Relaxed structures: AlBN2

One point defect at a time was put into strained AlBN2: N vacancy; Al vacancy. The perfect cell has 64 atoms. Its lattice was held, and the atoms relaxed.

AlBN2 (P-4m2), under -1.2% of biaxial strain in the (001) plane, relaxed in LDA (Quantum ESPRESSO):
{"group": "P-4m2", "cell": {"a": 2.743, "c": 4.134}, "sites": [["Al", "1a", 0, 0, 0], ["B", "1c", 0.5, 0.5, 0.5], ["N", "2g", 0, 0.5, 0.2915]]}

A neutral N vacancy in AlBN2 (P-4m2), under -1.2% of biaxial strain in the (001) plane, 64-atom cell, spin-polarized, relaxed in LDA (Quantum ESPRESSO):
{"group": "Imm2", "cell": {"a": 10.973, "b": 10.973, "c": 8.268}, "sites": [["Al", "4c", 0.1109, 0.5, 0.8876], ["Al", "4c", 0.123, 0.5, 0.3701], ["Al", "4c", 0.1252, 0, 0.8752], ["Al", "4c", 0.1293, 0, 0.3771], ["Al", "8e", 0.1248, 0.2506, 0.8745], ["Al", "8e", 0.1249, 0.2492, 0.375], ["B", "4d", 0, 0.1189, 0.126], ["B", "4d", 0, 0.125, 0.6242], ["B", "4d", 0, 0.3514, 0.1255], ["B", "4d", 0, 0.3758, 0.6258], ["B", "8e", 0.2485, 0.3764, 0.6259], ["B", "8e", 0.2492, 0.3739, 0.1237], ["N", "2a", 0, 0, 0.022], ["N", "2a", 0, 0, 0.5197], ["N", "2b", 0, 0.5, 0.5188], ["N", "4c", 0.2441, 0.5, 0.0224], ["N", "4c", 0.2483, 0.5, 0.5184], ["N", "4d", 0, 0.2365, 0.0212], ["N", "4d", 0, 0.2499, 0.5206], ["N", "8e", 0.1215, 0.3733, 0.2238], ["N", "8e", 0.124, 0.3766, 0.7303], ["N", "8e", 0.1262, 0.125, 0.7287], ["N", "8e", 0.1265, 0.1236, 0.2303], ["N", "8e", 0.2499, 0.2504, 0.5204]]}

A neutral Al vacancy in AlBN2 (P-4m2), under -1.2% of biaxial strain in the (001) plane, 64-atom cell, spin-polarized, relaxed in LDA (Quantum ESPRESSO):
{"group": "I-4m2", "cell": {"a": 10.973, "c": 8.268}, "sites": [["Al", "2b", 0, 0, 0.5], ["Al", "4f", 0, 0.5, 0.5002], ["Al", "8g", 0.2492, 0.2492, 0], ["Al", "8i", 0, 0.2354, 0.9986], ["Al", "8i", 0, 0.2521, 0.4982], ["B", "8h", 0.1249, 0.3751, 0.75], ["B", "8h", 0.1267, 0.3733, 0.25], ["B", "16j", 0.1215, 0.1247, 0.7466], ["N", "8i", 0, 0.1179, 0.1589], ["N", "8i", 0, 0.1271, 0.6407], ["N", "8i", 0, 0.3706, 0.1443], ["N", "8i", 0, 0.3753, 0.6461], ["N", "16j", 0.1246, 0.2484, 0.8533], ["N", "16j", 0.1255, 0.2505, 0.3549]]}
